Relaxed structures: Ti3Ir

A uniaxial stress strained Ti3Ir along [111]. Positive strain is tensile. The atoms and the rest of the lattice relaxed, so that the only stress is the imposed one.

Ti3Ir (Pm-3n), -0.8% uniaxial strain along [111], relaxed in PBE:
{"group": "R-3c", "cell": {"a": 7.128, "c": 8.618}, "sites": [["Ir", "6b", 0, 0, 0], ["Ti", "18e", 0, 0.2458, 0.25]]}

Ti3Ir (Pm-3n), -1.6% uniaxial strain along [111], relaxed in PBE:
{"group": "R-3c", "cell": {"a": 7.156, "c": 8.549}, "sites": [["Ir", "6b", 0, 0, 0], ["Ti", "18e", 0, 0.2438, 0.25]]}

Ti3Ir (Pm-3n), -2.4% uniaxial strain along [111], relaxed in PBE:
{"group": "R-3c", "cell": {"a": 7.181, "c": 8.479}, "sites": [["Ir", "6b", 0, 0, 0], ["Ti", "18e", 0, 0.2427, 0.25]]}

Ti3Ir (Pm-3n), -2.4% uniaxial strain along [111], relaxed in r2SCAN:
{"group": "R-3c", "cell": {"a": 7.155, "c": 8.445}, "sites": [["Ir", "6b", 0, 0, 0], ["Ti", "18e", 0, 0.2418, 0.25]]}

Ti3Ir (Pm-3n), -2.4% uniaxial strain along [111], other dimensions held, relaxed in PBE:
{"group": "R-3c", "cell": {"a": 7.094, "c": 8.479}, "sites": [["Ir", "6b", 0, 0, 0], ["Ti", "18e", 0, 0.2447, 0.25]]}
